Relaxed structures: Rb2SiH5F

Films of Rb2SiH5F with (100) faces were cut to different thicknesses. Each has the bulk's composition, and bare surfaces. Indices refer to the conventional cell of the ordered crystal (I4mm). On the cubic axes of the simpler crystal in which H and F aren't told apart, (100) is of the type {110}. The in-plane lattice was held at the bulk's, and all atoms relaxed.

Rb2SiH5F (I4mm), relaxed in LDA (SIESTA):
{"group": "I4mm", "cell": {"a": 5.551, "c": 7.927}, "sites": [["F", "2a", 0, 0, 0.4657], ["H", "2a", 0, 0, 0.0373], ["H", "8c", 0.2047, 0.2047, 0.243], ["Rb", "4b", 0, 0.5, 0.4983], ["Si", "2a", 0, 0, 0.239]]}

The (100) surface of Rb2SiH5F (I4mm), 5.7 Å film, relaxed in HSE06 (VASP):
18
Lattice="5.8008 0 0 0 8.3512 0 0 0 18.1221" pbc="T T F"
H 1.762 6.165 6.63
H 4.038 6.165 6.63
Rb 0 8.213 7.6
Rb 0 4.316 7.716
Si 2.9 6.171 7.71
F 2.9 7.96 7.688
H 2.9 4.592 7.796
H 1.784 6.23 8.877
H 4.017 6.23 8.877
H 1.116 2.054 9.245
H 4.685 2.054 9.245
H 0 0.417 10.326
Rb 2.9 0.14 10.406
Si 0 1.996 10.413
F 0 3.784 10.434
Rb 2.9 4.037 10.522
H 1.138 1.989 11.492
H 4.663 1.989 11.492

The (100) surface of Rb2SiH5F (I4mm), 5.7 Å film, relaxed in PBEsol (Quantum ESPRESSO):
18
Lattice="5.7123 0 0 0 8.158 0 0 0 18.1221" pbc="T T F"
H 1.706 6.019 6.628
H 4.006 6.019 6.628
Rb 0 8.031 7.622
Rb 0 4.203 7.736
Si 2.856 6.031 7.712
F 2.856 7.818 7.686
H 2.856 4.441 7.81
H 1.731 6.091 8.892
H 3.981 6.091 8.892
H 1.125 2.012 9.23
H 4.587 2.012 9.23
H 0 0.362 10.312
Rb 2.856 0.124 10.386
Si 0 1.952 10.41
F 0 3.739 10.436
Rb 2.856 3.952 10.5
H 1.15 1.94 11.494
H 4.563 1.94 11.494

The (100) surface of Rb2SiH5F (I4mm), 5.7 Å film, relaxed in r2SCAN (VASP):
18
Lattice="5.75 0 0 0 8.2764 0 0 0 18.1221" pbc="T T F"
H 1.738 6.12 6.622
H 4.012 6.12 6.622
Rb 0 8.152 7.604
Rb 0 4.248 7.711
Si 2.875 6.116 7.698
F 2.875 7.911 7.695
H 2.875 4.537 7.776
H 1.759 6.167 8.866
H 3.991 6.167 8.866
H 1.116 2.029 9.256
H 4.634 2.029 9.256
H 0 0.399 10.346
Rb 2.875 0.11 10.412
Si 0 1.977 10.424
F 0 3.772 10.427
Rb 2.875 4.014 10.518
H 1.137 1.982 11.501
H 4.613 1.982 11.501

The (100) surface of Rb2SiH5F (I4mm), 5.7 Å film, relaxed in LDA (SIESTA):
18
Lattice="5.552 0 0 0 7.9265 0 0 0 18.1221" pbc="T T F"
H 1.62 5.862 6.636
H 3.932 5.862 6.636
Rb 0 7.835 7.645
Rb 0 4.045 7.749
Si 2.776 5.853 7.725
F 2.776 7.657 7.722
H 2.776 4.254 7.812
H 1.646 5.911 8.91
H 3.906 5.911 8.91
H 1.13 1.948 9.212
H 4.422 1.948 9.212
H 0 0.291 10.31
Rb 2.776 0.082 10.374
Si 0 1.889 10.397
F 0 3.694 10.4
Rb 2.776 3.872 10.477
H 1.156 1.899 11.486
H 4.396 1.899 11.486

The (100) surface of Rb2SiH5F (I4mm), 8.6 Å film, relaxed in HSE06 (VASP):
27
Lattice="5.8008 0 0 0 8.3512 0 0 0 20.9772" pbc="T T F"
H 1.76 6.19 6.533
H 4.041 6.19 6.533
Si 2.9 6.18 7.61
F 2.9 7.968 7.639
Rb 0 8.209 7.624
Rb 0 4.321 7.694
H 2.9 4.595 7.673
H 1.783 6.213 8.773
H 4.018 6.213 8.773
H 1.12 2.011 9.361
H 4.681 2.011 9.361
H 0 0.405 10.489
Si 0 1.982 10.489
F 0 3.773 10.489
Rb 2.9 4.201 10.489
Rb 2.9 8.327 10.489
H 1.12 2.011 11.616
H 4.681 2.011 11.616
H 1.783 6.213 12.204
H 4.018 6.213 12.204
Rb 0 4.321 13.284
H 2.9 4.595 13.304
F 2.9 7.968 13.338
Si 2.9 6.18 13.368
Rb 0 8.209 13.354
H 1.76 6.19 14.444
H 4.041 6.19 14.444

The (100) surface of Rb2SiH5F (I4mm), 8.6 Å film, relaxed in PBEsol (Quantum ESPRESSO):
27
Lattice="5.7123 0 0 0 8.158 0 0 0 20.9772" pbc="T T F"
H 1.703 6.044 6.564
H 4.009 6.044 6.564
Si 2.856 6.04 7.645
Rb 0 4.208 7.73
H 2.856 4.444 7.718
F 2.856 7.826 7.668
Rb 0 8.023 7.674
H 1.73 6.074 8.821
H 3.982 6.074 8.821
H 1.131 1.968 9.351
H 4.582 1.968 9.351
H 0 0.35 10.489
Si 0 1.941 10.489
F 0 3.73 10.489
Rb 2.856 4.101 10.489
Rb 2.856 8.13 10.489
H 1.131 1.968 11.626
H 4.582 1.968 11.626
H 1.73 6.074 12.156
H 3.982 6.074 12.156
Rb 0 4.208 13.247
H 2.856 4.444 13.259
Si 2.856 6.04 13.332
F 2.856 7.826 13.309
Rb 0 8.023 13.303
H 1.703 6.044 14.413
H 4.009 6.044 14.413

The (100) surface of Rb2SiH5F (I4mm), 8.6 Å film, relaxed in r2SCAN (VASP):
27
Lattice="5.75 0 0 0 8.2764 0 0 0 20.9772" pbc="T T F"
H 1.735 6.144 6.541
H 4.015 6.144 6.541
Si 2.875 6.125 7.615
Rb 0 8.138 7.635
Rb 0 4.262 7.703
H 2.875 4.54 7.671
F 2.875 7.918 7.657
H 1.759 6.153 8.779
H 3.991 6.153 8.779
H 1.12 1.998 9.362
H 4.63 1.998 9.362
H 0 0.39 10.489
Si 0 1.966 10.489
F 0 3.763 10.489
Rb 2.875 4.148 10.489
Rb 2.875 8.235 10.489
H 1.12 1.998 11.615
H 4.63 1.998 11.615
H 1.759 6.153 12.199
H 3.991 6.153 12.199
Rb 0 4.262 13.274
H 2.875 4.54 13.307
F 2.875 7.918 13.32
Rb 0 8.138 13.343
Si 2.875 6.125 13.362
H 1.735 6.144 14.436
H 4.015 6.144 14.436

The (100) surface of Rb2SiH5F (I4mm), 8.6 Å film, relaxed in LDA (SIESTA):
27
Lattice="5.552 0 0 0 7.9265 0 0 0 20.9772" pbc="T T F"
H 1.617 5.884 6.622
H 3.935 5.884 6.622
Si 2.776 5.862 7.708
F 2.776 7.664 7.747
Rb 0 7.816 7.736
Rb 0 4.056 7.789
H 2.776 4.259 7.772
H 1.648 5.898 8.888
H 3.904 5.898 8.888
H 1.135 1.919 9.347
H 4.417 1.919 9.347
H 0 0.286 10.489
Si 0 1.882 10.489
F 0 3.684 10.489
Rb 2.776 3.97 10.489
Rb 2.776 7.886 10.489
H 1.135 1.919 11.63
H 4.417 1.919 11.63
H 1.648 5.898 12.089
H 3.904 5.898 12.089
Rb 0 4.056 13.188
H 2.776 4.259 13.206
F 2.776 7.664 13.23
Rb 0 7.816 13.242
Si 2.776 5.862 13.269
H 1.617 5.884 14.355
H 3.935 5.884 14.355

The (100) surface of Rb2SiH5F (I4mm), 11.4 Å film, relaxed in HSE06 (VASP):
36
Lattice="5.8008 0 0 0 8.3512 0 0 0 23.8323" pbc="T T F"
H 1.761 6.186 6.533
H 4.04 6.186 6.533
Si 2.9 6.179 7.612
F 2.9 7.966 7.63
Rb 0 8.205 7.577
Rb 0 4.328 7.665
H 2.9 4.596 7.682
H 1.782 6.218 8.775
H 4.018 6.218 8.775
H 1.12 2.03 9.273
H 4.681 2.03 9.273
H 0 0.409 10.385
Si 0 1.989 10.401
F 0 3.777 10.436
Rb 2.9 4.191 10.499
Rb 2.9 8.338 10.467
H 1.123 2.001 11.522
H 4.678 2.001 11.522
H 1.778 6.176 12.31
H 4.023 6.176 12.31
Rb 0 0.016 13.333
Rb 0 4.162 13.365
H 2.9 4.585 13.448
Si 2.9 6.165 13.431
F 2.9 7.953 13.396
H 1.78 6.206 14.56
H 4.021 6.206 14.56
H 1.118 2.043 15.058
H 4.683 2.043 15.058
Rb 2.9 0.152 16.168
H 0 0.421 16.151
Si 0 2.004 16.221
F 0 3.79 16.202
Rb 2.9 4.03 16.255
H 1.14 2.01 17.299
H 4.661 2.01 17.299

The (100) surface of Rb2SiH5F (I4mm), 11.4 Å film, relaxed in PBEsol (Quantum ESPRESSO):
36
Lattice="5.7123 0 0 0 8.158 0 0 0 23.8323" pbc="T T F"
H 1.705 6.039 6.584
H 4.007 6.039 6.584
Rb 0 4.217 7.728
H 2.856 4.445 7.749
Si 2.856 6.039 7.668
F 2.856 7.824 7.68
Rb 0 8.017 7.653
H 1.73 6.08 8.843
H 3.982 6.08 8.843
H 1.131 1.985 9.297
H 4.582 1.985 9.297
H 0 0.355 10.42
Si 0 1.947 10.435
F 0 3.734 10.465
Rb 2.856 4.089 10.52
Rb 2.856 8.142 10.488
H 1.132 1.959 11.566
H 4.58 1.959 11.566
H 1.724 6.038 12.266
H 3.989 6.038 12.266
Rb 0 0.01 13.312
Rb 0 4.063 13.344
H 2.856 4.434 13.412
Si 2.856 6.026 13.397
F 2.856 7.813 13.367
H 1.725 6.064 14.535
H 3.987 6.064 14.535
H 1.126 2.001 14.989
H 4.586 2.001 14.989
Rb 2.856 0.138 16.104
H 0 0.366 16.084
Si 0 1.96 16.164
F 0 3.745 16.152
Rb 2.856 3.938 16.179
H 1.151 1.96 17.249
H 4.561 1.96 17.249

The (100) surface of Rb2SiH5F (I4mm), 11.4 Å film, relaxed in r2SCAN (VASP):
36
Lattice="5.75 0 0 0 8.2764 0 0 0 23.8323" pbc="T T F"
H 1.737 6.141 6.548
H 4.013 6.141 6.548
Si 2.875 6.125 7.625
Rb 0 8.141 7.598
Rb 0 4.266 7.684
H 2.875 4.542 7.685
F 2.875 7.918 7.659
H 1.758 6.158 8.788
H 3.992 6.158 8.788
H 1.12 2.013 9.294
H 4.63 2.013 9.294
H 0 0.393 10.407
Si 0 1.972 10.422
F 0 3.766 10.449
Rb 2.875 4.14 10.503
Rb 2.875 8.243 10.483
H 1.122 1.989 11.542
H 4.628 1.989 11.542
H 1.753 6.127 12.29
H 3.997 6.127 12.29
Rb 0 0.001 13.329
Rb 0 4.105 13.35
H 2.875 4.532 13.425
Si 2.875 6.11 13.411
F 2.875 7.905 13.383
H 1.755 6.151 14.538
H 3.995 6.151 14.538
H 1.117 2.02 15.045
H 4.633 2.02 15.045
Rb 2.875 0.128 16.148
H 0 0.404 16.147
Si 0 1.987 16.207
F 0 3.78 16.173
Rb 2.875 4.002 16.235
H 1.138 2.003 17.284
H 4.612 2.003 17.284

The (100) surface of Rb2SiH5F (I4mm), 11.4 Å film, relaxed in LDA (SIESTA):
36
Lattice="5.552 0 0 0 7.9265 0 0 0 23.8323" pbc="T T F"
H 1.619 5.882 6.679
H 3.933 5.882 6.679
Rb 0 4.06 7.822
H 2.776 4.26 7.836
Si 2.776 5.861 7.768
F 2.776 7.663 7.801
Rb 0 7.819 7.757
H 1.646 5.901 8.947
H 3.906 5.901 8.947
H 1.136 1.933 9.345
H 4.416 1.933 9.345
H 0 0.291 10.473
Si 0 1.888 10.488
F 0 3.687 10.513
Rb 2.776 7.893 10.533
Rb 2.776 3.959 10.555
H 1.136 1.912 11.623
H 4.416 1.912 11.623
H 1.64 5.875 12.21
H 3.912 5.875 12.21
Rb 0 3.93 13.3
Si 2.776 5.852 13.344
F 2.776 7.651 13.319
Rb 0 7.922 13.278
H 2.776 4.254 13.36
H 1.64 5.897 14.487
H 3.912 5.897 14.487
H 1.13 1.937 14.886
H 4.422 1.937 14.886
Rb 2.776 0.097 16.011
H 0 0.297 15.996
F 0 3.699 16.031
Si 0 1.898 16.065
Rb 2.776 3.856 16.075
H 1.157 1.919 17.153
H 4.395 1.919 17.153
